Trigonal BaAgCrF6 from first principles

The starting structure is that of LiSrCrF6 (P-31c), with Sr replaced by Ba, and Li replaced by Ag.

VASP relaxed the atoms and the lattice in PBE+U, with PBE PAW potentials (F, Cr_pv, Ag, Ba_sv_GW), a 520 eV cutoff, Gaussian smearing of 0.05 eV, U = 3.7 eV on Cr d and 5×5×2 k-points along the computed cell's own vectors. r2SCAN was run once at that geometry, with no U, from the same starting spins. Its potential for Cr has the 3p shell in the core. The spins are collinear and spin–orbit coupling is left out, so no moment has an orbital part. An atom's moment is the part within a sphere round it, so the atoms' moments needn't add up to the cell's. In a test, such moments on V to Ni lay typically 0.2 to 0.4 μB from measured ordered moments. In a test, a search of spin orders like the one below ended with antiparallel spins for three in four known antiferromagnets, and with parallel ones for seven in eight ferromagnets.

Computing times, on virtual CPUs of a shared Intel Xeon server
Method | k-points | Work | Runs | Total CPU time
PBE+U (VASP) | 5×5×2 | 1 cell of 18 atoms, relaxed | 4 | 78 min
r2SCAN (VASP) | 5×5×2 | 1 cell of 18 atoms, fixed geometry | 1 | 2.9 h
A total includes any relaxation, mostly from another method's geometry, and further runs for band edges, spin states, other properties or references, whose cells and meshes can differ.

The PBE+U formation energy is against the pure elements, each relaxed by the same method but with no U on Cr. It includes the fitted corrections of Wang et al. (2021) that the Materials Project uses: −0.462 eV for each F and −1.999 eV for each Cr. In a test on known compounds, such values lay typically 0.05 eV per atom from measured enthalpies, and over 0.18 in one case of ten. It doesn't show whether the crystal is stable against other compounds.

The crystal is trigonal (P-31c). Its 18-atom cell in JSON:
{"lattice_angstrom": [[5.9194, 0.0, 0.0], [-2.9597, 5.1263, 0.0], [0.0, 0.0, 10.5156]], "species": ["F", "F", "F", "F", "F", "F", "F", "F", "F", "F", "F", "F", "Cr", "Cr", "Ag", "Ag", "Ba", "Ba"], "fractional": [[0.6717, 0.0648, 0.6434], [0.3283, 0.9352, 0.3566], [0.9352, 0.6069, 0.6434], [0.6717, 0.6069, 0.8566], [0.0648, 0.3931, 0.3566], [0.3283, 0.3931, 0.1434], [0.3931, 0.3283, 0.6434], [0.9352, 0.3283, 0.8566], [0.6069, 0.6717, 0.3566], [0.0648, 0.6717, 0.1434], [0.3931, 0.0648, 0.8566], [0.6069, 0.9352, 0.1434], [0.6667, 0.3333, 0.75], [0.3333, 0.6667, 0.25], [0.3333, 0.6667, 0.75], [0.6667, 0.3333, 0.25], [0.0, 0.0, 0.5], [0.0, 0.0, 0.0]]}

Spin moments in μB, in the same order of atoms:
PBE+U: 0.00 0.00 0.00 0.00 0.00 0.00 0.00 0.00 0.00 0.00 0.00 0.00 2.92 2.92 0.00 0.00 0.00 0.00
r2SCAN: 0.01 0.01 0.01 0.01 0.01 0.01 0.01 0.01 0.01 0.01 0.01 0.01 2.88 2.88 0.00 0.00 0.00 0.00

Property | Method and value
Net spin moment of the 18-atom cell | PBE+U gives 6.00 μB, r2SCAN gives 6.00 μB
Formation energy | PBE+U gives −3.061 eV/atom
Volume | PBE+U gives 17.73 Å³ per atom

In PBE+U the state given has parallel spins, and a gap at the computed k-points. Its spins started with sizes of 4 μB on Cr. The crystal was first relaxed from a start with parallel spins, and one other pattern of signs was then tried at that geometry. The first state is the one given. The other had antiparallel spins that cancel, and lay within 1 meV per atom of Cr of it, above or below. So small a difference leaves the true order open. The relaxation kept the symmetry of the atoms and their starting spins. Any distortions of under 0.02 Å were then averaged out.